Relaxed structures: Cs2NaInF6

In Cs2NaInF6, every Cs atom was replaced by K or Rb. Each began in the structure of Cs2NaInF6, and the atoms and the lattice relaxed within its symmetry.

Cs2NaInF6 (Fm-3m), relaxed in PBEsol (GPAW):
{"group": "Fm-3m", "cell": {"a": 8.871}, "sites": [["Cs", "8c", 0.25, 0.25, 0.25], ["F", "24e", 0, 0, 0.2358], ["In", "4a", 0, 0, 0], ["Na", "4b", 0, 0, 0.5]]}

Cs2NaInF6 (Fm-3m), relaxed in LDA (Quantum ESPRESSO):
{"group": "Fm-3m", "cell": {"a": 8.655}, "sites": [["Cs", "8c", 0.25, 0.25, 0.25], ["F", "24e", 0, 0, 0.2384], ["In", "4a", 0, 0, 0], ["Na", "4b", 0, 0, 0.5]]}

K2NaInF6 (Fm-3m), unstable to distortion according to a learned potential, relaxed in PBEsol (GPAW):
{"group": "Fm-3m", "cell": {"a": 8.574}, "sites": [["F", "24e", 0, 0, 0.2413], ["In", "4a", 0, 0, 0], ["K", "8c", 0.25, 0.25, 0.25], ["Na", "4b", 0, 0, 0.5]]}

K2NaInF6 (Fm-3m), unstable to distortion according to a learned potential, relaxed in LDA (Quantum ESPRESSO):
{"group": "Fm-3m", "cell": {"a": 8.367}, "sites": [["F", "24e", 0, 0, 0.2436], ["In", "4a", 0, 0, 0], ["K", "8c", 0.25, 0.25, 0.25], ["Na", "4b", 0, 0, 0.5]]}

Rb2NaInF6 (Fm-3m), relaxed in PBEsol (GPAW):
{"group": "Fm-3m", "cell": {"a": 8.678}, "sites": [["F", "24e", 0, 0, 0.2395], ["In", "4a", 0, 0, 0], ["Na", "4b", 0, 0, 0.5], ["Rb", "8c", 0.25, 0.25, 0.25]]}

Rb2NaInF6 (Fm-3m), relaxed in LDA (Quantum ESPRESSO):
{"group": "Fm-3m", "cell": {"a": 8.466}, "sites": [["F", "24e", 0, 0, 0.2419], ["In", "4a", 0, 0, 0], ["Na", "4b", 0, 0, 0.5], ["Rb", "8c", 0.25, 0.25, 0.25]]}

Rb2NaInF6 (Fm-3m), held on the lattice of Cs2NaInF6, relaxed in PBEsol (GPAW):
{"group": "Fm-3m", "cell": {"a": 8.871}, "sites": [["F", "24e", 0, 0, 0.236], ["In", "4a", 0, 0, 0], ["Na", "4b", 0, 0, 0.5], ["Rb", "8c", 0.25, 0.25, 0.25]]}

Rb2NaInF6 (Fm-3m), held on the lattice of Cs2NaInF6, relaxed in LDA (Quantum ESPRESSO):
{"group": "Fm-3m", "cell": {"a": 8.655}, "sites": [["F", "24e", 0, 0, 0.2385], ["In", "4a", 0, 0, 0], ["Na", "4b", 0, 0, 0.5], ["Rb", "8c", 0.25, 0.25, 0.25]]}
